Relaxed structures: InAl4As2Sb3

In InAl4As2Sb3, a fraction x of the As atoms was replaced by P. Every composition used one cell of 10 atoms with 2 of these sites, and the atoms and the lattice relaxed.

InAl4As2Sb3 (Cm), relaxed in r2SCAN (VASP):
{"group": "Cm", "cell": {"a": 14.126, "b": 4.28, "c": 10.49, "beta": 119.44}, "sites": [["Al", "2a", 0.2003, 0, 0.8211], ["Al", "2a", 0.2977, 0.5, 0.1848], ["Al", "2a", 0.4158, 0, 0.6183], ["Al", "2a", 0.4829, 0.5, 0.9747], ["As", "2a", 0.0044, 0, 0.752], ["As", "2a", 0.2965, 0.5, 0.9481], ["In", "2a", 0.1044, 0.5, 0.3993], ["Sb", "2a", 0.0911, 0.5, 0.1242], ["Sb", "2a", 0.2159, 0, 0.5788], ["Sb", "2a", 0.391, 0, 0.3486]]}

InAl4AsPSb3 (Cm), relaxed in HSE06 (VASP):
{"group": "Cm", "cell": {"a": 13.989, "b": 4.239, "c": 10.4, "beta": 119.37}, "sites": [["Al", "2a", 0.2045, 0, 0.8279], ["Al", "2a", 0.2967, 0.5, 0.1777], ["Al", "2a", 0.4171, 0, 0.6177], ["Al", "2a", 0.4776, 0.5, 0.9742], ["As", "2a", 0.006, 0, 0.7543], ["In", "2a", 0.1054, 0.5, 0.4005], ["P", "2a", 0.2957, 0.5, 0.9476], ["Sb", "2a", 0.0897, 0.5, 0.1228], ["Sb", "2a", 0.2175, 0, 0.5824], ["Sb", "2a", 0.3897, 0, 0.3449]]}

InAl4AsPSb3 (Cm), relaxed in PBEsol (VASP):
{"group": "Cm", "cell": {"a": 13.973, "b": 4.244, "c": 10.384, "beta": 119.49}, "sites": [["Al", "2a", 0.2047, 0, 0.8289], ["Al", "2a", 0.297, 0.5, 0.1773], ["Al", "2a", 0.4176, 0, 0.6181], ["Al", "2a", 0.4769, 0.5, 0.9738], ["As", "2a", 0.006, 0, 0.7545], ["In", "2a", 0.1057, 0.5, 0.4006], ["P", "2a", 0.2952, 0.5, 0.9467], ["Sb", "2a", 0.0896, 0.5, 0.1226], ["Sb", "2a", 0.2176, 0, 0.5827], ["Sb", "2a", 0.3897, 0, 0.3448]]}

InAl4P2Sb3 (Cm), relaxed in PBEsol (VASP):
{"group": "Cm", "cell": {"a": 13.844, "b": 4.21, "c": 10.312, "beta": 119.5}, "sites": [["Al", "2a", 0.0247, 0, 0.0346], ["Al", "2a", 0.0776, 0.5, 0.3735], ["Al", "2a", 0.2015, 0, 0.8211], ["Al", "2a", 0.3009, 0.5, 0.1721], ["In", "2a", 0.393, 0, 0.6009], ["P", "2a", 0.2064, 0, 0.0551], ["P", "2a", 0.4945, 0.5, 0.246], ["Sb", "2a", 0.1088, 0.5, 0.6503], ["Sb", "2a", 0.2811, 0.5, 0.4149], ["Sb", "2a", 0.4115, 0, 0.8817]]}

InAl4P2Sb3 (Cm), relaxed in r2SCAN (VASP):
{"group": "Cm", "cell": {"a": 13.88, "b": 4.214, "c": 10.347, "beta": 119.38}, "sites": [["Al", "2a", 0.1992, 0, 0.827], ["Al", "2a", 0.2981, 0.5, 0.1788], ["Al", "2a", 0.422, 0, 0.626], ["Al", "2a", 0.476, 0.5, 0.9662], ["In", "2a", 0.1066, 0.5, 0.399], ["P", "2a", 0.0058, 0, 0.7544], ["P", "2a", 0.294, 0.5, 0.9458], ["Sb", "2a", 0.0885, 0.5, 0.1187], ["Sb", "2a", 0.219, 0, 0.5847], ["Sb", "2a", 0.3909, 0, 0.3493]]}
